Computed properties of Mo2ReS6 (P3m1)

The starting structure is that of MoS2 (R3m), with 1/3 of the Mo replaced by Re in one ordered arrangement.

How was it computed?
PBE+D3(BJ): plane-wave DFT (VASP), gave the structure

Computing times, on virtual CPUs of a shared server
Method | k-points | One run
PBE+D3(BJ) (VASP) | 12×12×2 | 6.7 min on 6 CPUs
One run is the wall time to compute the 9-atom cell from scratch, at fixed geometry with those k-points, plus any analysis of its bands, orbitals and charges, which differs between methods.

A machine-learned potential finds that this structure, once disturbed, distorts and gains at least 15 meV per atom. The density of states is a broadened average over interpolated bands, and can be 20% or more from the value at the Fermi level itself. The formation energy's elemental references include the S8 molecule. The spins were started parallel, and another order may lie lower.

Where are the atoms?
The crystal is trigonal (P3m1). Its primitive cell in extended XYZ format, in Å:
9
Lattice="-1.5792 -2.7353 0 3.1584 0 0 0 0 17.8588" pbc="T T T"
S 0 0 10.354
S 0 0 13.451
S 0 -1.824 16.288
S 0 -1.824 1.555
S 1.579 -0.912 4.411
S 1.579 -0.912 7.536
Mo 0 0 17.852
Mo 0 -1.824 5.973
Re 1.579 -0.912 11.91

What does the calculation predict?
Property | PBE+D3(BJ)
Formation energy (eV/atom) | −0.791
Spin moment per atom (μB) | 0.06
Volume per atom (Å³) | 17.14
Density of states at E_F (states/eV per atom) | 0.38

It has no band gap in PBE+D3(BJ), and the states at the Fermi level are mainly Re d.